VBrCl (P3m1)

The starting structure is a calculated one from the Alexandria database (agm001260285).

Method
Our DFT code relaxed the cell in r2SCAN+D3(BJ), with our DFT code's soft PAW datasets, plane waves to 500 eV, Gaussian smearing of 0.1 eV. A copy was also relaxed with the hybrid HSE06+D3(BJ) (our DFT code) and rVV10 (our DFT code).

Computing times, on virtual CPUs of a shared Intel Xeon server
Method | k-points | One run
r2SCAN+D3(BJ) (our DFT code) | 12×12×7 | 2.1 min on 1 CPU
rVV10 (our DFT code) | 12×12×7 | 86 s on 1 CPU
r2SCAN+rVV10 (VASP) | 12×12×7 | not given
mTASK (VASP) | 12×12×7 | not given
HSE06+D3(BJ) (our DFT code) | 11×11×7 | 3.1 min on 6 CPUs
RPA@r2SCAN (VASP) | n/a | not given
PBEsol+DMFT (w2dynamics) | 16×16×8 | not given
One run is the wall time to compute the 3-atom cell from scratch, at fixed geometry with those k-points, plus any analysis of its bands, orbitals and charges, which differs between methods. The RPA's time for a cell covers about twenty starts of its program, on the primitive cell and several k-meshes, which count as one run. DMFT's k-points and times are for primitive cells, which can have fewer atoms, and one run covers its bands and all the iterations of its loop.

The formation energy's elemental references include the Br2 molecule. HSE06+D3(BJ) (our DFT code): In tests on layered crystals, this functional made a layer's own lattice about 1% too small, and put the layers about 3% too close. Bulk VBrCl was computed with parallel spins. At its relaxed geometry under rVV10, the lower of two antiparallel starts ends about 45 meV per magnetic atom lower, so the moment, gap and stability given are not the ground state's.

Structure
The crystal is trigonal (P3m1). Its primitive cell in POSCAR format:
VBrCl
1.0
3.7108 0 0
-1.8554 3.2137 0
0 0 5.9161
Cl V Br
1 1 1
Direct
0.6667 0.3333 0.779
0 0 0.9992
0.3333 0.6667 0.2537

Properties
Band gap (eV): r2SCAN+D3(BJ) gives 2.21, HSE06+D3(BJ) gives 3.75, rVV10 gives 1.25
Formation energy (eV/atom): r2SCAN+D3(BJ) gives −1.568, HSE06+D3(BJ) gives −1.737, rVV10 gives −1.211
Spin moment per atom (μB): r2SCAN+D3(BJ) gives 1.00, HSE06+D3(BJ) gives 1.00, rVV10 gives 1.00
Volume per atom (Å³): r2SCAN+D3(BJ) gives 23.52, HSE06+D3(BJ) gives 22.70, rVV10 gives 23.67
Bulk modulus (GPa): HSE06+D3(BJ) gives 30, rVV10 gives 28

In r2SCAN+D3(BJ) the valence edge is mainly V d; the conduction edge is mainly V d. Local-orbital LDA in the program SIESTA disagrees on the volume per atom, giving 20.92 Å³. Dynamical mean-field theory (PBEsol+DMFT in w2dynamics; U = 5.8 eV and J = 0.64 eV on V d; a static U of 3 eV on Br p and 4 eV on Cl p) describes the paramagnet at 600 K. Such results depend on U and J, and a gap is typically 0.6 eV off. The paramagnet is an insulator, whose states are 89% V d just below the gap and 87% just above. It has a gap of about 3.2 eV and unscreened d moments of up to 3.0 μB.

Stability
At 0 K, r2SCAN+D3(BJ) finds no imaginary vibration at the zone centre. The RPA's numerical error is about 5 meV per atom in a crystal with a clear gap and 15 in one without (40 in a magnetic metal), or at times three times that, so it doesn't resolve smaller differences. In RPA@r2SCAN (VASP), at the r2SCAN+D3(BJ) geometry, this crystal's formation energy from the elements is −1.384 eV/atom.